Ta4MoS10 (R3m)

This crystal was modelled from Ta4MoSe10 (R3m) by replacing Se by S.

Structure relaxed by r2SCAN+rVV10 in a DFT program. Relaxed separately: rVV10.

Computing times, on virtual CPUs of a shared AMD EPYC server
Method | k-points | One run
r2SCAN+rVV10 | 11×11×11 | 3.4 min on 4 CPUs
rVV10 | 11×11×11 | 87 s on 4 CPUs
One run is the wall time to compute the 15-atom cell from scratch, at fixed geometry with those k-points, plus any analysis of its bands, orbitals and charges, which differs between methods.

The formation energy's elemental references include the S8 molecule. The density of states is a broadened average over interpolated bands, and can be 20% or more from the value at the Fermi level itself.

Method | Formation energy (eV/atom) | Volume per atom (Å³) | Density of states within 0.4 eV of E_F (states/eV per atom)
r2SCAN+rVV10 | −1.226 | 19.22 | 0.50
rVV10 | −1.108 | 19.66 | 0.53

It has no band gap in r2SCAN+rVV10, and the states at the Fermi level are mainly Ta d and S p.

Trigonal, R3m (No. 160, hexagonal axes), with a = 3.296 Å, c = 91.933 Å
S 3a (0, 0, 0.0501), 3a (0, 0, 0.0841), 3a (0, 0, 0.2495), 3a (0, 0, 0.2835), 3a (0, 0, 0.4503), 3a (0, 0, 0.4832), 3a (0, 0, 0.6498), 3a (0, 0, 0.6838), 3a (0, 0, 0.8492), 3a (0, 0, 0.8832)
Mo 3a (0, 0, 0.8001)
Ta 3a (0, 0, 0.0001), 3a (0, 0, 0.1995), 3a (0, 0, 0.4004), 3a (0, 0, 0.5998)